FeCo2Pt (Pmmm)

The starting structure is that of MnFe (P4/mmm), with half of the Fe replaced by Pt and Mn replaced by Co in one ordered arrangement.

How was it computed?
Structure relaxed by PBEsol in a DFT program. Also run on that structure: r2SCAN. Relaxed separately: the machine-learned potential MACE-MPA-0.

Computing times, on virtual CPUs of a shared Intel Xeon (Granite Rapids) server
Method | k-points | One run
PBEsol | 15×11×8 | 53 s on 6 CPUs
r2SCAN | 15×11×8 | 82 s on 2 CPUs
MACE-MPA-0 | n/a | under 1 s on 1 CPU
One run is the wall time to compute the 4-atom cell from scratch, at fixed geometry with those k-points, plus any analysis of its bands, orbitals and charges, which differs between methods.

The density of states is a broadened average over interpolated bands, and can be 20% or more from the value at the Fermi level itself. The Fermi velocity is from interpolated bands, which at times puts it 10 to 20% too low. Bulk FeCo2Pt was computed with parallel spins. At its relaxed geometry under PBEsol, the lower of two antiparallel starts ends about 20 meV per magnetic atom higher, and no other order was tried.

Where are the atoms?
data_FeCo2Pt
_symmetry_space_group_name_H-M 'Pmmm'
_symmetry_Int_Tables_number 47
_cell_length_a 2.617
_cell_length_b 3.511
_cell_length_c 5.202
_cell_angle_alpha 90
_cell_angle_beta 90
_cell_angle_gamma 90
loop_
_atom_site_label
_atom_site_fract_x
_atom_site_fract_y
_atom_site_fract_z
Fe1 0 0 0.5
Co1 0.5 0.5 0.2695
Pt1 0 0 0

What is known of its stability?
At 0 K, MACE-MPA-0 finds no imaginary vibration in a supercell of 64 atoms.

What does the calculation predict?
Property | PBEsol | MACE-MPA-0 | r2SCAN
Formation energy (eV/atom) | −0.025 | −0.038 | n/a
Spin moment per atom (μB) | 1.59 | n/a | 1.75
Volume per atom (Å³) | 11.95 | 12.60 | n/a
Bulk modulus (GPa) | n/a | 189 | n/a
Density of states at E_F (states/eV per atom) | 0.99 | n/a | 0.81
Mean Fermi velocity (10⁵ m/s) | 3.0 | n/a | 3.3

It has no band gap in PBEsol, and the states at the Fermi level are mainly Co d.